Crystal record: Hf3TaSiGe (Ama2)

Hf3TaSiGe was derived from Hf3TaSi2 (Fmm2) by replacing 50% of the Si by Ge in an ordered pattern, then rearranging the Si and Ge atoms into a pattern of space group Ama2.

We optimised the atoms and lattice with plane-wave r2SCAN in our DFT code, keeping the symmetry. We then ran the hybrid HSE06 (our DFT code) on the result. For comparison we relaxed it with the machine-learned potential PET-OMat-S.

Computing times, on virtual CPUs of a shared AMD EPYC server
Method | k-points | One run
r2SCAN (our DFT code) | 7×7×4 | 3.8 min on 1 CPU
r2SCAN (GPAW) | 7×7×4 | not given
HSE06 (our DFT code) | 7×7×4 | 1.8 min on 12 CPUs
HSE03+SOC (our DFT code) | 7×7×4 | 14 min on 16 CPUs
PET-OMat-S | n/a | under 1 s on 1 CPU
One run is the wall time to compute the 12-atom cell from scratch, at fixed geometry with those k-points, plus any analysis of its bands, orbitals and charges, which differs between methods.

HSE06 tends to make a metal's bands too wide and its moments too large, so a GGA is often nearer to measurement. The density of states is a broadened average over interpolated bands, and can be 20% or more from the value at the Fermi level itself. The k-mesh alone can make changes of about 3% in the density of states, so its trend here is hardly resolved.

The crystal is orthorhombic (Ama2). Its primitive cell in POSCAR format:
Hf3TaSiGe
1.0
5.213 0.0033 0
2.6065 0.0016 -4.6059
-0.0057 9.0417 0
Si Ge Hf Ta
2 2 6 2
Direct
0.3454 0.8092 0.25
0.3454 0.8092 0.75
0.845 0.8099 0.75
0.845 0.8099 0.25
0.0027 0.0019 0
0.4954 0.0019 0.5
0.3437 0.3125 0.1587
0.8438 0.3125 0.6587
0.8438 0.3125 0.3413
0.3437 0.3125 0.8413
0.6813 0.6242 0
0.1945 0.6242 0.5

Formation energy (eV/atom): r2SCAN gives −0.686, PET-OMat-S gives −0.618
Volume per atom (Å³): r2SCAN gives 18.09, PET-OMat-S gives 18.36
Bulk modulus (GPa): PET-OMat-S gives 148
Density of states within 0.4 eV of E_F (states/eV per atom): r2SCAN gives 0.39, HSE06 gives 0.33

It has no band gap in r2SCAN, and the states at the Fermi level are mainly Hf d and Ta d. It has none in HSE06 or HSE03+SOC either.

At 0 K, PET-OMat-S finds no imaginary vibration in a supercell of 48 atoms.